Crystal record: LaY2Hf (Cmmm)

This crystal was derived from LaY2Sc (Cmmm) by replacing Sc by Hf.

Method
r2SCAN: meta-GGA DFT (our DFT code), gave the structure
HSE06: hybrid DFT (our DFT code), relaxed for itself
PBEsol: plane-wave DFT (our DFT code), relaxed for itself
PET-OMat-S: machine-learned potential, relaxed for itself

Computing times, on virtual CPUs of a shared AMD EPYC server
Method | k-points | One run
r2SCAN (our DFT code) | 6×6×10 | 46 s on 1 CPU
r2SCAN (VASP) | 6×6×10 | not given
PBEsol (our DFT code) | 6×6×10 | 28 s on 1 CPU
r2SCAN+D3(BJ)-ATM (our DFT code) | 6×6×10 | 37 s on 1 CPU
HSE06 (our DFT code) | 5×5×8 | 66 s on 2 CPUs
HSE12s (our DFT code) | 5×5×8 | 69 s on 2 CPUs
PET-OMat-S | n/a | under 1 s on 1 CPU
One run is the wall time to compute the 4-atom cell from scratch, at fixed geometry with those k-points, plus any analysis of its bands, orbitals and charges, which differs between methods.

A machine-learned potential finds that this structure, once disturbed, distorts and gains at least 7 meV per atom. HSE06 tends to make a metal's bands too wide and its moments too large, so a GGA is often nearer to measurement. The density of states is a broadened average over interpolated bands, and can be 20% or more from the value at the Fermi level itself.

Structure
The crystal is orthorhombic (Cmmm). Its primitive cell in extended XYZ format, in Å:
4
Lattice="3.4581 -4.9699 0 3.4581 4.9699 0 0 0 3.4766" pbc="T T T"
Hf 3.458 0 0
Y 1.729 2.485 1.738
Y 1.729 -2.485 1.738
La 0 0 0

Properties
Property | r2SCAN | HSE06 | PBEsol | PET-OMat-S
Formation energy (eV/atom) | 0.206 | 0.230 | 0.165 | 0.183
Volume per atom (Å³) | 29.88 | 30.40 | 28.17 | 29.70
Bulk modulus (GPa) | n/a | 45 | 49 | 45
Density of states at E_F (states/eV per atom) | 1.25 | 1.09 | 1.27 | n/a
Shear modulus (GPa) | n/a | 27 | 30 | 26
Debye temperature from elasticity (K) | n/a | 212 | 220 | 207

It has no band gap in r2SCAN. It has none in HSE06 or HSE12s either. MN12-L in the program VASP has no result, as it failed a test of convergence.

Stability
At 0 K, PBEsol finds no imaginary vibration at the zone centre, though HSE06 finds it unstable, with imaginary vibration at the zone centre (down to 48i cm⁻¹). In r2SCAN it is unstable against its elements.